Relaxed structures: Pd2P

Films of Pd2P were cut with (110), (111) or (311) faces. Each has the bulk's composition, and bare surfaces. The in-plane lattice was held at the bulk's, and all atoms relaxed.

The (110) surface of Pd2P (Fm-3m), 10.0 Å film, relaxed in r2SCAN:
15
Lattice="4.0229 0 0 0 5.6893 0 0 0 20.9858" pbc="T T F"
P 2.011 2.845 6.537
Pd 0 1.512 6.618
Pd 0 4.177 6.618
P 0 0 8.445
Pd 2.011 1.417 8.508
Pd 2.011 4.272 8.508
Pd 0 1.404 10.493
P 2.011 2.845 10.493
Pd 0 4.285 10.493
P 0 0 12.541
Pd 2.011 1.417 12.478
Pd 2.011 4.272 12.478
Pd 0 1.512 14.368
P 2.011 2.845 14.449
Pd 0 4.177 14.368

The (110) surface of Pd2P (Fm-3m), 10.0 Å film, relaxed in PBEsol:
15
Lattice="3.9929 0 0 0 5.6468 0 0 0 20.9858" pbc="T T F"
Pd 0 1.498 6.644
P 1.996 2.823 6.556
Pd 0 4.149 6.644
P 0 0 8.463
Pd 1.996 1.407 8.524
Pd 1.996 4.24 8.524
Pd 0 1.394 10.493
P 1.996 2.823 10.493
Pd 0 4.253 10.493
P 0 0 12.522
Pd 1.996 1.407 12.462
Pd 1.996 4.24 12.462
Pd 0 1.498 14.342
Pd 0 4.149 14.342
P 1.996 2.823 14.43

The (311) surface of Pd2P (Fm-3m), 8.5 Å film, relaxed in r2SCAN:
15
Lattice="6.9679 0 0 -1.1613 3.8517 0 0 0 20.6616" pbc="T T F"
Pd -0.058 2.083 6.66
P 2.158 2.751 6.897
Pd 4.402 3.428 7.472
Pd 3.308 0.997 8.092
P 5.696 1.717 8.532
Pd 1.152 2.448 9.079
Pd 5.802 3.85 9.922
P 2.323 0.7 10.331
Pd 4.65 1.402 10.739
Pd 2.332 2.804 11.583
P 4.756 3.535 12.13
Pd 1.337 0.403 12.57
Pd 6.05 1.824 13.19
P 1.326 2.501 13.765
Pd 3.542 3.169 14.001

The (311) surface of Pd2P (Fm-3m), 8.5 Å film, relaxed in PBEsol:
15
Lattice="6.9159 0 0 -1.1527 3.8229 0 0 0 20.6616" pbc="T T F"
Pd -0.061 2.067 6.68
P 2.144 2.732 6.919
Pd 4.383 3.407 7.477
Pd 3.297 0.994 8.124
P 5.659 1.706 8.551
Pd 1.135 2.427 9.09
Pd 5.754 3.82 9.923
P 2.305 0.695 10.331
Pd 4.62 1.393 10.738
Pd 2.323 2.786 11.572
P 4.715 3.507 12.111
Pd 1.314 0.396 12.537
Pd 5.991 1.806 13.185
P 1.314 2.481 13.743
Pd 3.519 3.146 13.982
